Relaxed structures: Sc2AgZn

In Sc2AgZn, every Zn atom was replaced by Al or Cu. Each began in the structure of Sc2AgZn, and the atoms and the lattice relaxed within its symmetry.

Sc2AgZn (Cmcm), relaxed in PBEsol (our DFT code):
{"group": "Cmcm", "cell": {"a": 6.635, "b": 9.535, "c": 4.731}, "sites": [["Ag", "4c", 0, 0.3602, 0.75], ["Sc", "8g", 0.2471, 0.1188, 0.75], ["Zn", "4c", 0, 0.1353, 0.25]]}

Sc2AgZn (Cmcm), relaxed in AM05 (VASP):
{"group": "Cmcm", "cell": {"a": 6.65, "b": 9.549, "c": 4.738}, "sites": [["Ag", "4c", 0, 0.3605, 0.75], ["Sc", "8g", 0.247, 0.119, 0.75], ["Zn", "4c", 0, 0.1353, 0.25]]}

Sc2AgZn (Cmcm), relaxed in N12 (VASP):
{"group": "Cmcm", "cell": {"a": 6.7, "b": 9.527, "c": 4.754}, "sites": [["Ag", "4c", 0, 0.3686, 0.75], ["Sc", "8g", 0.2455, 0.122, 0.75], ["Zn", "4c", 0, 0.1308, 0.25]]}

Sc2AgZn (Cmcm), relaxed in r2SCAN+D3(BJ)-ATM (our DFT code):
{"group": "Cmcm", "cell": {"a": 6.681, "b": 9.564, "c": 4.751}, "sites": [["Ag", "4c", 0, 0.3622, 0.75], ["Sc", "8g", 0.2466, 0.1197, 0.75], ["Zn", "4c", 0, 0.1345, 0.25]]}

Sc2AgZn (Cmcm), relaxed in HSE06 (our DFT code):
{"group": "Cmcm", "cell": {"a": 6.756, "b": 9.662, "c": 4.804}, "sites": [["Ag", "4c", 0, 0.3636, 0.75], ["Sc", "8g", 0.2477, 0.1213, 0.75], ["Zn", "4c", 0, 0.1322, 0.25]]}

Sc2AgZn (Cmcm), relaxed in HISS (our DFT code):
{"group": "Cmcm", "cell": {"a": 6.74, "b": 9.67, "c": 4.802}, "sites": [["Ag", "4c", 0, 0.3631, 0.75], ["Sc", "8g", 0.2474, 0.1209, 0.75], ["Zn", "4c", 0, 0.1336, 0.25]]}

Sc2AgZn (Cmcm), relaxed in LDA (SIESTA):
{"group": "Cmcm", "cell": {"a": 6.386, "b": 9.58, "c": 4.641}, "sites": [["Ag", "4c", 0, 0.3479, 0.75], ["Sc", "8g", 0.2475, 0.1114, 0.75], ["Zn", "4c", 0, 0.1478, 0.25]]}

Sc2AgAl (Cmcm), relaxed in PBEsol (our DFT code) (doubtful: two programs disagree under PBEsol):
{"group": "Cmcm", "cell": {"a": 6.865, "b": 9.575, "c": 4.686}, "sites": [["Ag", "4c", 0, 0.3417, 0.75], ["Al", "4c", 0, 0.1322, 0.25], ["Sc", "8g", 0.2409, 0.3842, 0.25]]}

Sc2AgAl (Cmcm), relaxed in r2SCAN+D3(BJ)-ATM (our DFT code):
{"group": "Cmcm", "cell": {"a": 6.901, "b": 9.61, "c": 4.705}, "sites": [["Ag", "4c", 0, 0.3428, 0.75], ["Al", "4c", 0, 0.1323, 0.25], ["Sc", "8g", 0.2417, 0.3838, 0.25]]}

Sc2AgAl (Cmcm), relaxed in HSE06 (our DFT code):
{"group": "Cmcm", "cell": {"a": 6.887, "b": 9.695, "c": 4.77}, "sites": [["Ag", "4c", 0, 0.3471, 0.75], ["Al", "4c", 0, 0.1343, 0.25], ["Sc", "8g", 0.2452, 0.3835, 0.25]]}

Sc2AgAl (Cmcm), relaxed in HISS (our DFT code):
{"group": "Cmcm", "cell": {"a": 6.872, "b": 9.694, "c": 4.773}, "sites": [["Ag", "4c", 0, 0.3483, 0.75], ["Al", "4c", 0, 0.135, 0.25], ["Sc", "8g", 0.2461, 0.3836, 0.25]]}

Sc2AgCu (Cmcm), relaxed in PBEsol (our DFT code) (doubtful: two programs disagree under PBEsol):
{"group": "Cmcm", "cell": {"a": 6.647, "b": 9.367, "c": 4.626}, "sites": [["Ag", "4c", 0, 0.3828, 0.75], ["Cu", "4c", 0, 0.1163, 0.25], ["Sc", "8g", 0.2395, 0.1269, 0.75]]}

Sc2AgCu (Cmcm), relaxed in AM05 (VASP):
{"group": "Cmcm", "cell": {"a": 6.656, "b": 9.37, "c": 4.643}, "sites": [["Ag", "4c", 0, 0.3813, 0.75], ["Cu", "4c", 0, 0.1198, 0.25], ["Sc", "8g", 0.2399, 0.1262, 0.75]]}

Sc2AgCu (Cmcm), relaxed in N12 (VASP):
{"group": "Cmcm", "cell": {"a": 6.692, "b": 9.382, "c": 4.657}, "sites": [["Ag", "4c", 0, 0.3797, 0.75], ["Cu", "4c", 0, 0.1249, 0.25], ["Sc", "8g", 0.2393, 0.1251, 0.75]]}

Sc2AgCu (Cmcm), relaxed in r2SCAN+D3(BJ)-ATM (our DFT code):
{"group": "Cmcm", "cell": {"a": 6.666, "b": 9.403, "c": 4.656}, "sites": [["Ag", "4c", 0, 0.3803, 0.75], ["Cu", "4c", 0, 0.1201, 0.25], ["Sc", "8g", 0.2396, 0.1259, 0.75]]}

Sc2AgCu (Cmcm), relaxed in HSE06 (our DFT code):
{"group": "Cmcm", "cell": {"a": 6.763, "b": 9.488, "c": 4.704}, "sites": [["Ag", "4c", 0, 0.3784, 0.75], ["Cu", "4c", 0, 0.123, 0.25], ["Sc", "8g", 0.2404, 0.1248, 0.75]]}

Sc2AgCu (Cmcm), relaxed in HISS (our DFT code):
{"group": "Cmcm", "cell": {"a": 6.76, "b": 9.483, "c": 4.716}, "sites": [["Ag", "4c", 0, 0.378, 0.75], ["Cu", "4c", 0, 0.1244, 0.25], ["Sc", "8g", 0.2408, 0.1246, 0.75]]}

Sc2AgCu (Cmcm), relaxed in LDA (SIESTA):
{"group": "Cmcm", "cell": {"a": 6.536, "b": 9.231, "c": 4.557}, "sites": [["Ag", "4c", 0, 0.3825, 0.75], ["Cu", "4c", 0, 0.1148, 0.25], ["Sc", "8g", 0.2395, 0.1273, 0.75]]}

Sc2AgAl (Cmcm), held on the lattice of Sc2AgZn, relaxed in r2SCAN (our DFT code) (doubtful: two programs disagree under PBEsol):
{"group": "Cmcm", "cell": {"a": 6.71, "b": 9.612, "c": 4.772}, "sites": [["Ag", "4c", 0, 0.3456, 0.75], ["Al", "4c", 0, 0.1357, 0.25], ["Sc", "8g", 0.2445, 0.3853, 0.25]]}

Sc2AgAl (Cmcm), held on the lattice of Sc2AgZn, relaxed in PBEsol (our DFT code) (doubtful: two programs disagree under PBEsol):
{"group": "Cmcm", "cell": {"a": 6.62, "b": 9.558, "c": 4.728}, "sites": [["Ag", "4c", 0, 0.344, 0.75], ["Al", "4c", 0, 0.1372, 0.25], ["Sc", "8g", 0.2441, 0.3868, 0.25]]}

Sc2AgAl (Cmcm), held on the lattice of Sc2AgZn, relaxed in r2SCAN+D3(BJ)-ATM (our DFT code):
{"group": "Cmcm", "cell": {"a": 6.681, "b": 9.563, "c": 4.751}, "sites": [["Ag", "4c", 0, 0.3455, 0.75], ["Al", "4c", 0, 0.1357, 0.25], ["Sc", "8g", 0.2444, 0.3855, 0.25]]}

Sc2AgAl (Cmcm), held on the lattice of Sc2AgZn, relaxed in HSE06 (our DFT code):
{"group": "Cmcm", "cell": {"a": 6.756, "b": 9.661, "c": 4.804}, "sites": [["Ag", "4c", 0, 0.3496, 0.75], ["Al", "4c", 0, 0.1353, 0.25], ["Sc", "8g", 0.2467, 0.3837, 0.25]]}

Sc2AgAl (Cmcm), held on the lattice of Sc2AgZn, relaxed in HISS (our DFT code):
{"group": "Cmcm", "cell": {"a": 6.741, "b": 9.67, "c": 4.802}, "sites": [["Ag", "4c", 0, 0.3505, 0.75], ["Al", "4c", 0, 0.136, 0.25], ["Sc", "8g", 0.2474, 0.384, 0.25]]}
